Relaxed structures: TiNiSi2

Films of TiNiSi2 with (001) faces were cut to different thicknesses. Each has the bulk's composition, and bare surfaces. Indices refer to the conventional cell of the ordered crystal (Pmmn). The in-plane lattice was held at the bulk's, and all atoms relaxed.

The (001) surface of TiNiSi2 (Pmmn), 14.5 Å film, relaxed in PBEsol (GPAW):
24
Lattice="3.847 0 0 0 5.5973 0 0 0 26.1637" pbc="T T F"
Ti 1.924 0 6.749
Si 0 1.583 7.146
Si 0 4.015 7.146
Ni 1.924 2.799 7.415
Ni 0 0 8.989
Si 1.924 1.241 9.082
Si 1.924 4.357 9.082
Ti 0 2.799 9.954
Ti 1.924 0 11.347
Ni 1.924 2.799 12.171
Si 0 1.551 12.252
Si 0 4.046 12.252
Si 1.924 1.248 13.912
Si 1.924 4.35 13.912
Ni 0 0 13.993
Ti 0 2.799 14.817
Ti 1.924 0 16.21
Si 0 1.558 17.082
Si 0 4.039 17.082
Ni 1.924 2.799 17.175
Ni 0 0 18.748
Si 1.924 1.216 19.017
Si 1.924 4.381 19.017
Ti 0 2.799 19.414
